Relaxed structures: HfSnS4

The amount of As in HfSnS4 was varied, by putting it in place of one S atom (site 4 of 4) in cells of 24 and 6 atoms. In each cell the atoms and the lattice relaxed.

HfSnS4 (P3m1), relaxed in rev-vdW-DF2 (VASP):
{"group": "P3m1", "cell": {"a": 3.648, "c": 11.82}, "sites": [["Hf", "1c", "2/3", "1/3", 0.1266], ["S", "1a", 0, 0, 0.0049], ["S", "1a", 0, 0, 0.4969], ["S", "1b", "1/3", "2/3", 0.2481], ["S", "1c", "2/3", "1/3", 0.75], ["Sn", "1b", "1/3", "2/3", 0.6236]]}

As substituting for S (site 4 of 4) in HfSnS4 (P3m1), 6.25% As, spin-polarized, relaxed in rev-vdW-DF2 (VASP):
{"group": "P3m1", "cell": {"a": 7.285, "c": 11.954}, "sites": [["As", "1a", 0, 0, 0.4785], ["Hf", "1b", "1/3", "2/3", 0.1259], ["Hf", "3d", 0.3336, 0.1668, 0.125], ["S", "1a", 0, 0, 0.0047], ["S", "1b", "1/3", "2/3", 0.749], ["S", "1c", "2/3", "1/3", 0.2457], ["S", "3d", 0.0008, 0.5004, 0.005], ["S", "3d", 0.1664, 0.3327, 0.246], ["S", "3d", 0.3389, 0.1695, 0.7546], ["S", "3d", 0.5002, 0.0005, 0.4991], ["Sn", "1c", "2/3", "1/3", 0.6245], ["Sn", "3d", 0.1645, 0.329, 0.6276]]}

As substituting for S (site 4 of 4) in HfSnS4 (P3m1), 25% As, relaxed in rev-vdW-DF2 (VASP):
6
Lattice="3.1199 1.8013 0 -3.1199 1.8013 0 0 0 12.3555" pbc="T T T"
S 0 0 0.048
Hf 1.04 1.801 1.502
S -1.04 1.801 2.968
As 0 0 5.982
Sn -1.04 1.801 7.881
S 1.04 1.801 9.419
